Trigonal InAuNiSn from first principles

The starting structure is that of NiAuSn2 (P-3m1), with 1/2 of the Sn replaced by In in one ordered arrangement.

Method
PBE: plane-wave DFT (VASP), gave the structure
MACE-MPA-0: machine-learned potential, relaxed for itself

Computing times, on virtual CPUs of a shared server
Method | k-points | One run
PBE (VASP) | 10×10×7 | 71 s on 1 CPU
MACE-MPA-0 | n/a | under 1 s on 1 CPU
One run is the wall time to compute the 4-atom cell from scratch, at fixed geometry with those k-points, plus any analysis of its bands, orbitals and charges, which differs between methods.

The density of states is a broadened average over interpolated bands, and can be 20% or more from the value at the Fermi level itself. The properties listed below are for a state with no moment on Ni. The Fermi velocity is from interpolated bands, which at times puts it 10 to 20% too low.

Structure
The crystal is trigonal (P3m1). Its primitive cell in extended XYZ format, in Å:
4
Lattice="4.2036 0 0 -2.1018 3.6405 0 0 0 5.2925" pbc="T T T"
Ni 0 0 5.269
In 0 2.427 1.143
Sn 2.102 1.213 4.19
Au 0 0 2.63

Stability
At 0 K, MACE-MPA-0 finds no imaginary vibration in a supercell of 32 atoms.

Properties
Property | PBE | MACE-MPA-0
Formation energy (eV/atom) | −0.208 | −0.208
Volume per atom (Å³) | 20.25 | 20.36
Bulk modulus (GPa) | n/a | 83
Density of states at E_F (states/eV per atom) | 0.54 | n/a
Mean Fermi velocity (10⁵ m/s) | 7.3 | n/a

It has no band gap in PBE.